Computed properties of Cu3TaSe4 (I-42m)

Cu3TaSe4 was built from Cu3SbSe4 (I-42m) by replacing Sb by Ta.

Method
r2SCAN: meta-GGA DFT (VASP), gave the structure
HSE06: hybrid DFT (VASP), at the r2SCAN geometry
PBEsol: plane-wave DFT (GPAW), relaxed for itself
PET-OMat-S: machine-learned potential, relaxed for itself

Computing times, on virtual CPUs of a shared Intel Xeon server
Method | k-points | One run
r2SCAN (VASP) | 8×8×8 | not given
r2SCAN (GPAW) | 8×8×8 | 7.2 min on 6 CPUs
PBEsol (GPAW) | 8×8×8 | 3.2 min on 4 CPUs
HSE06 (VASP) | 5×5×5 | not given
PET-OMat-S | n/a | under 1 s on 1 CPU
One run is the wall time to compute the 8-atom cell from scratch, at fixed geometry with those k-points, plus any analysis of its bands, orbitals and charges, which differs between methods.

Structure
Tetragonal, I-42m (No. 121), with a = 5.607 Å, c = 11.099 Å
Cu 2a (0, 0, 0), 4d (0, 1/2, 1/4)
Se 8i (0.250, 0.250, 0.3736)
Ta 2b (0, 0, 1/2)

Ta has 4 Se at 2.43 Å; Cu has 4 Se at 2.41 to 2.43 Å.

Stability
At 0 K, PET-OMat-S finds no imaginary vibration in a supercell of 64 atoms.

Properties
Property | Method and value
Band gap (eV) | r2SCAN gives 0.56, HSE06 gives 1.22, PBEsol gives 0.35
Formation energy (eV/atom) | r2SCAN gives −0.449, PBEsol gives −0.295, PET-OMat-S gives −0.339
Volume per atom (Å³) | r2SCAN gives 21.81, PBEsol gives 21.34, PET-OMat-S gives 22.31
Bulk modulus (GPa) | PET-OMat-S gives 65

In r2SCAN the gap is indirect; the valence edge is mainly Cu d and Se p; the conduction edge is mainly Ta d. VdW-DF2 in the program VASP disagrees on the volume per atom, giving 24.72 Å³.

Experiment
A sample of this composition has been made, with a cell that fits P-43m (quoted by Salas et al., 2014).